Trigonal V3S5Se from first principles

V3S5Se was derived from Mo3S5Se (P3m1; itself made from MoS2 by substitution) by replacing Mo by V.

How was it computed?
We optimised the atoms and lattice with plane-wave r2SCAN+D3(BJ), keeping the symmetry. For comparison we relaxed it with rVV10.

Computing times, on virtual CPUs of a shared AMD EPYC server
Method | k-points | One run
r2SCAN+D3(BJ) | 11×11×2 | 2.1 min on 1 CPU
rVV10 | 11×11×2 | 79 s on 1 CPU
r2SCAN+D3(BJ)-ATM | 11×11×2 | 75 s on 1 CPU
HSE06+D3(BJ) | 10×10×2 | 4 min on 8 CPUs
PBEsol+DMFT (w2dynamics) | 14×14×2 | not given
One run is the wall time to compute the 9-atom cell from scratch, at fixed geometry with those k-points, plus any analysis of its bands, orbitals and charges, which differs between methods. DMFT's k-points and times are for primitive cells, which can have fewer atoms, and one run covers its bands and all the iterations of its loop.

r2SCAN+D3(BJ) tends to overstate a metal's moments. The formation energy's elemental references include the S8 molecule. Bulk V3S5Se was computed with parallel spins. At its relaxed geometry under rVV10, the lower of two antiparallel starts ends within 15 meV per magnetic atom, so the true order is left open.

Where are the atoms?
The crystal is trigonal (P3m1). Its primitive cell in JSON:
{"lattice_angstrom": [[3.1953, 0.0, 0.0], [-1.5976, 2.7672, 0.0], [0.0, 0.0, 18.0809]], "species": ["S", "S", "S", "S", "S", "Se", "V", "V", "V"], "fractional": [[0.0, 0.0, 0.5817], [0.0, 0.0, 0.7444], [0.6667, 0.3333, 0.0877], [0.3333, 0.6667, 0.2516], [0.3333, 0.6667, 0.4142], [0.6667, 0.3333, 0.9175], [0.0, 0.0, 0.0089], [0.6667, 0.3333, 0.333], [0.3333, 0.6667, 0.6631]]}

What does the calculation predict?
Method | Formation energy (eV/atom) | Spin moment per atom (μB) | Volume per atom (Å³) | Bulk modulus (GPa)
r2SCAN+D3(BJ) | −1.065 | 0.32 | 17.76 | n/a
rVV10 | −0.933 | 0.29 | 18.29 | 49

It has no band gap in r2SCAN+D3(BJ), and the states at the Fermi level are mainly V d. Dynamical mean-field theory (PBEsol+DMFT in w2dynamics; U = 4.9 eV and J = 0.64 eV on V d; a static U of 3 eV on S p and 3 eV on Se p) describes the paramagnet at 600 K. Such results depend on U and J, and some true Mott insulators stay metals. The paramagnet is a metal whose quasiparticles are damped, so its mass enhancement is rough. It has a mass enhancement of 1.5 and no large unscreened d moment.

What is known of its stability?
At 0 K, r2SCAN+D3(BJ) finds no imaginary vibration at the zone centre.